Relaxed structures: MgHg4STe4

One point defect at a time was put into MgHg4STe4: S vacancy; S-on-Te antisite (site 1 of 4). The perfect cell has 50 atoms. Its lattice was held, and the atoms relaxed.

MgHg4STe4 (Imm2), relaxed in r2SCAN+D4:
{"group": "Imm2", "cell": {"a": 4.536, "b": 4.557, "c": 31.334}, "sites": [["Hg", "2a", 0, 0, 0.0922], ["Hg", "2a", 0, 0, 0.306], ["Hg", "2a", 0, 0, 0.699], ["Hg", "2a", 0, 0, 0.9123], ["Mg", "2a", 0, 0, 0.4886], ["S", "2b", 0, 0.5, 0.9549], ["Te", "2b", 0, 0.5, 0.1458], ["Te", "2b", 0, 0.5, 0.3594], ["Te", "2b", 0, 0.5, 0.5392], ["Te", "2b", 0, 0.5, 0.7527]]}

A neutral S vacancy in MgHg4STe4 (Imm2), 50-atom cell, relaxed in r2SCAN:
49
Lattice="-4.5743 -9.1017 0 9.1487 -4.5508 0 -2.2872 6.8262 15.76" pbc="T T T"
Mg -2.24 -7.71 0.015
Te 4.618 -11.347 1.207
Te 4.626 -6.857 1.198
Te 0.04 -6.784 1.213
Te 0.098 -2.272 1.228
Te 4.616 -2.261 1.229
Hg 0.172 -9.075 2.899
Hg 4.792 -9.07 2.941
Hg 4.65 -4.545 2.868
Hg 0.052 0.03 2.938
Hg -0.024 -4.504 2.959
Te 2.427 -9.101 4.574
Te 6.91 -4.616 4.588
Te 2.336 -4.545 4.555
Te 2.385 -0.003 4.557
Te -2.205 -4.602 4.718
Hg 2.269 -6.807 6.233
Hg 2.184 -2.275 6.241
Hg 6.857 -2.308 6.214
Hg -2.327 -6.965 6.375
Hg -2.264 -2.298 6.375
Te 4.572 -2.292 7.869
Te 0.045 -6.837 7.97
Te 4.564 -6.806 7.987
Te 0.02 -2.151 8.046
Te -0.04 2.292 7.98
Hg 5.01 -0.056 9.528
Hg 0.214 -4.509 9.583
Hg 5.033 -4.52 9.56
Hg -4.557 -4.508 9.706
Hg -0.02 0.153 9.86
Te -2.154 -4.608 11.216
Te 2.482 0.025 11.213
Te 2.503 -4.503 11.253
Te 6.966 -0.309 11.457
Te -2.266 0.342 11.588
Hg 2.135 -6.915 12.575
Hg -2.492 -2.217 12.58
Hg 1.616 -2.213 12.569
Hg 2.206 2.24 12.974
Hg 5.128 -1.916 13.821
S -4.603 -2.585 14.13
S 0.053 2.176 14.228
S 4.61 2.445 14.184
S -0.156 -2.248 14.293
Mg 0.022 -4.483 15.347
Mg 0.037 0.012 15.321
Mg 0.079 4.346 15.293
Mg 4.657 0.452 15.539

A neutral S vacancy in MgHg4STe4 (Imm2), 50-atom cell, relaxed in PBEsol:
49
Lattice="-4.5363 -9.0598 0 9.0725 -4.5299 0 -2.2681 6.7948 15.5639" pbc="T T T"
Te 4.586 -11.282 1.187
Te 0.08 -6.758 1.221
Te 4.605 -6.836 1.159
Te 0.11 -2.274 1.225
Te 4.573 -2.254 1.222
Hg 4.589 -4.549 2.819
Hg 0.088 -9.047 2.876
Hg 4.669 -9.036 2.906
Hg -0.015 -4.504 2.929
Hg 0.04 0.027 2.859
Te 2.359 -9.037 4.525
Te 6.842 -4.572 4.517
Te 2.318 -4.53 4.517
Te 2.322 0.011 4.515
Te -2.216 -4.544 4.636
Hg 6.816 -2.28 6.132
Hg 2.307 -6.769 6.204
Hg 2.226 -2.257 6.174
Hg -2.265 -6.863 6.268
Hg -2.25 -2.251 6.28
Te 4.554 -2.27 7.794
Te 0.051 -6.84 7.88
Te 4.548 -6.789 7.935
Te 0.026 -2.167 7.93
Te -0.023 2.269 7.867
Hg 0.112 -4.521 9.448
Hg 4.881 -4.48 9.498
Hg 4.832 -0.066 9.509
Hg -4.575 -4.546 9.592
Hg -0.03 0.105 9.678
Te -2.186 -4.572 11.098
Te 2.418 -4.532 11.086
Te 2.41 0.044 11.121
Te 6.862 -0.344 11.357
Te -2.24 0.356 11.432
Hg 1.602 -2.251 12.388
Hg 2.208 -6.909 12.5
Hg -2.418 -2.183 12.466
Hg 2.229 2.272 12.876
Hg -3.581 2.355 13.706
S -4.563 -2.476 13.951
S 0.003 2.215 13.993
S 4.587 2.39 14.008
S -0.176 -2.234 14.101
Mg 0.052 0.05 15.094
Mg 0.081 4.383 15.09
Mg 0.02 -4.478 15.15
Mg 4.655 0.313 15.26
Mg -4.456 -0.553 15.37

A neutral S vacancy in MgHg4STe4 (Imm2), 50-atom cell, relaxed in r2SCAN+D4:
49
Lattice="-4.5569 -9.0721 0 9.1137 -4.5361 0 -2.2784 6.8041 15.6672" pbc="T T T"
Te 4.596 -11.295 1.189
Te 4.602 -6.837 1.175
Te 0.032 -6.748 1.196
Te 0.091 -2.265 1.21
Te 4.588 -2.253 1.212
Hg 4.642 -4.532 2.84
Hg 0.171 -9.037 2.867
Hg 4.776 -9.031 2.927
Hg -0.019 -4.479 2.946
Hg 0.054 0.039 2.902
Te 2.415 -9.07 4.544
Te 2.335 -4.529 4.528
Te 2.376 -0.001 4.523
Te 6.888 -4.612 4.557
Te -2.195 -4.591 4.699
Hg 2.251 -6.785 6.199
Hg 2.158 -2.265 6.203
Hg 6.814 -2.307 6.166
Hg -2.326 -6.952 6.346
Hg -2.265 -2.297 6.351
Te 4.544 -2.283 7.823
Te 0.04 -6.816 7.934
Te -0.054 2.287 7.935
Te 4.535 -6.781 7.955
Te 0.014 -2.129 8.013
Hg 0.234 -4.486 9.527
Hg 5.029 -4.498 9.51
Hg 5.003 -0.06 9.48
Hg -4.539 -4.497 9.662
Hg -0.006 0.172 9.825
Te -2.135 -4.596 11.15
Te 2.511 -4.488 11.197
Te 2.49 0.027 11.161
Te 6.942 -0.33 11.413
Te -2.254 0.358 11.546
Hg 2.146 -6.899 12.503
Hg -2.466 -2.209 12.499
Hg 1.626 -2.207 12.513
Hg 2.205 2.24 12.917
Hg 5.114 -1.98 13.746
S -4.586 -2.571 14.038
S 0.03 2.173 14.123
S 4.598 2.427 14.101
S -0.163 -2.243 14.213
Mg 0.027 0.017 15.219
Mg 0.068 4.333 15.192
Mg 0.015 -4.475 15.252
Mg 4.635 0.411 15.415
Mg -4.516 -0.848 15.65

A neutral S-on-Te antisite (site 1 of 4) in MgHg4STe4 (Imm2), 50-atom cell, relaxed in r2SCAN:
50
Lattice="-4.5743 -9.1017 0 9.1487 -4.5508 0 -2.2872 6.8262 15.76" pbc="T T T"
Te 4.574 -2.275 1.247
Te 4.573 -11.393 1.268
Te 0.003 -6.807 1.262
Te 4.571 -6.846 1.262
Te 0.001 -2.259 1.268
Hg -0.009 -9.09 2.916
Hg 4.583 -4.563 2.916
Hg 4.548 -9.124 2.952
Hg 0.027 -4.529 2.952
Hg 0 0 2.984
Te 2.252 -9.141 4.649
Te -2.287 -4.551 4.616
Te 2.322 -4.511 4.649
Te 6.839 -4.513 4.658
Te 2.31 -0.038 4.658
Hg -2.352 -6.829 6.286
Hg 2.287 -6.826 6.259
Hg -2.222 -2.272 6.286
Hg 2.458 -2.277 6.415
Hg 6.691 -2.274 6.415
Te -0.021 -6.885 7.943
Te 4.595 -6.768 7.943
Te 0.069 -2.294 7.982
S 4.574 -2.275 7.969
Te -0.069 2.294 7.982
Hg 4.575 -4.39 9.49
Hg 4.574 -0.161 9.49
Hg 0.009 -4.608 9.636
Hg -4.583 -4.494 9.636
Hg 0 0 9.658
Te -2.287 -4.551 11.306
Te 2.329 -4.529 11.267
Te -2.328 0.031 11.271
Te 2.328 -0.031 11.271
Te 6.82 -0.022 11.267
Hg 2.287 -6.826 12.917
Hg -2.311 -2.251 12.944
Hg 2.311 2.251 12.944
Hg 2.27 -2.28 12.98
Hg -2.27 2.28 12.98
S -4.588 -2.275 14.311
S -0.015 -2.271 14.314
S 4.574 -2.275 14.326
S 0.015 2.271 14.314
S 4.588 2.275 14.311
Mg 0.001 -4.552 15.402
Mg -4.578 0.001 15.41
Mg 0 0 15.407
Mg 4.578 -0.001 15.41
Mg -0.001 4.552 15.402

A neutral S-on-Te antisite (site 1 of 4) in MgHg4STe4 (Imm2), 50-atom cell, relaxed in PBEsol:
50
Lattice="-4.5363 -9.0598 0 9.0725 -4.5299 0 -2.2681 6.7948 15.5639" pbc="T T T"
Te 4.536 -2.265 1.248
Te 4.535 -11.342 1.27
Te 0.003 -6.774 1.264
Te 4.533 -6.815 1.264
Te 0.001 -2.248 1.27
Hg 4.51 -9.082 2.926
Hg -0.009 -9.049 2.888
Hg 0.026 -4.507 2.926
Hg 4.545 -4.541 2.888
Hg 0 0 2.959
Te 2.233 -9.098 4.6
Te -2.268 -4.53 4.568
Te 2.303 -4.491 4.6
Te 6.781 -4.492 4.609
Te 2.292 -0.038 4.609
Hg -2.321 -6.798 6.211
Hg 2.268 -6.795 6.188
Hg -2.215 -2.262 6.211
Hg 2.438 -2.267 6.339
Hg 6.635 -2.262 6.339
Te -0.017 -6.853 7.852
Te 4.553 -6.737 7.852
Te 0.063 -2.282 7.88
S 4.536 -2.265 7.87
Te -0.063 2.282 7.88
Hg 4.537 -4.365 9.372
Hg 4.535 -0.165 9.372
Hg 0.007 -4.579 9.511
Hg -4.543 -4.481 9.511
Hg 0 0 9.53
Te 2.308 -4.508 11.121
Te -2.307 0.03 11.126
Te 2.307 -0.03 11.126
Te 6.764 -0.022 11.121
Te -2.268 -4.53 11.161
Hg 2.268 -6.795 12.751
Hg 2.254 -2.27 12.813
Hg -2.289 -2.241 12.779
Hg 2.289 2.241 12.779
Hg -2.254 2.27 12.813
S -4.551 -2.265 14.112
S -0.016 -2.26 14.116
S 4.536 -2.265 14.13
S 0.016 2.26 14.116
S 4.551 2.265 14.112
Mg 0.003 -4.531 15.199
Mg -4.539 0 15.208
Mg 0 0 15.205
Mg 4.539 0 15.208
Mg -0.003 4.531 15.199

A neutral S-on-Te antisite (site 1 of 4) in MgHg4STe4 (Imm2), 50-atom cell, relaxed in r2SCAN+D4:
50
Lattice="-4.5569 -9.0721 0 9.1137 -4.5361 0 -2.2784 6.8041 15.6672" pbc="T T T"
Te 0.003 -6.784 1.249
Te 4.553 -6.825 1.249
Te 4.557 -2.268 1.234
Te 4.556 -11.357 1.255
Te 0.001 -2.251 1.255
Hg -0.01 -9.06 2.894
Hg 4.529 -9.095 2.932
Hg 0.028 -4.514 2.932
Hg 4.566 -4.549 2.894
Hg 0 0 2.964
Te 2.243 -9.113 4.62
Te -2.278 -4.536 4.587
Te 2.314 -4.495 4.62
Te 6.812 -4.498 4.63
Te 2.301 -0.038 4.63
Hg -2.349 -6.807 6.249
Hg 2.278 -6.804 6.222
Hg -2.208 -2.266 6.249
Hg 2.45 -2.269 6.377
Hg 6.664 -2.267 6.377
Te -0.022 -6.863 7.895
Te 4.579 -6.745 7.895
Te 0.071 -2.288 7.938
S 4.557 -2.268 7.922
Te -0.071 2.288 7.938
Hg 4.556 -4.376 9.434
Hg 4.557 -0.16 9.434
Hg 0.008 -4.597 9.581
Hg -4.565 -4.475 9.581
Hg 0 0 9.605
Te -2.278 -4.536 11.243
Te 2.321 -4.514 11.203
Te -2.321 0.031 11.207
Te 2.321 -0.031 11.207
Te 6.793 -0.022 11.203
Hg 2.278 -6.804 12.845
Hg 2.261 -2.273 12.911
Hg -2.302 -2.243 12.873
Hg 2.302 2.243 12.873
Hg -2.261 2.273 12.911
S -4.571 -2.267 14.23
S -0.016 -2.264 14.233
S 4.557 -2.268 14.245
S 0.016 2.264 14.233
S 4.571 2.267 14.23
Mg 0.002 -4.537 15.307
Mg -4.56 0.001 15.315
Mg 0 0 15.312
Mg 4.56 -0.001 15.315
Mg -0.002 4.537 15.307
